Relaxed structures: MoVS4

A uniaxial stress strained a sheet of MoVS4 in its plane, at right angles to a shortest lattice vector. Positive strain is tensile. The atoms and the rest of the lattice relaxed, so that the only stress is the imposed one.

A sheet of MoVS4, -1% uniaxial strain in its plane, at right angles to a shortest lattice vector, relaxed in PBEsol (GPAW):
6
Lattice="5.3955 0 0 0 3.1463 0 0 0 16.0576" pbc="T T F"
S 2.29 0 6.532
S 4.918 1.573 6.493
Mo 0.448 0 8.029
V 3.146 1.573 8.029
S 2.29 0 9.525
S 4.918 1.573 9.565

A sheet of MoVS4, +1% uniaxial strain in its plane, at right angles to a shortest lattice vector, relaxed in PBEsol (GPAW):
6
Lattice="5.5045 0 0 0 3.1315 0 0 0 16.0576" pbc="T T F"
S 2.333 0 6.536
S 5.014 1.566 6.506
Mo 0.469 0 8.029
V 3.209 1.566 8.029
S 2.333 0 9.521
S 5.014 1.566 9.552

A sheet of MoVS4, +2% uniaxial strain in its plane, at right angles to a shortest lattice vector, relaxed in PBEsol (GPAW):
6
Lattice="5.559 0 0 0 3.1248 0 0 0 16.0576" pbc="T T F"
S 2.355 0 6.54
S 5.063 1.562 6.511
Mo 0.477 0 8.029
V 3.242 1.562 8.029
S 2.355 0 9.518
S 5.063 1.562 9.546

A sheet of MoVS4, +2% uniaxial strain in its plane, at right angles to a shortest lattice vector, other dimensions held, relaxed in PBEsol (GPAW):
6
Lattice="5.559 0 0 0 3.1385 0 0 0 16.0576" pbc="T T F"
S 2.355 0 6.542
S 5.064 1.569 6.514
Mo 0.476 0 8.029
V 3.241 1.569 8.029
S 2.355 0 9.516
S 5.064 1.569 9.544
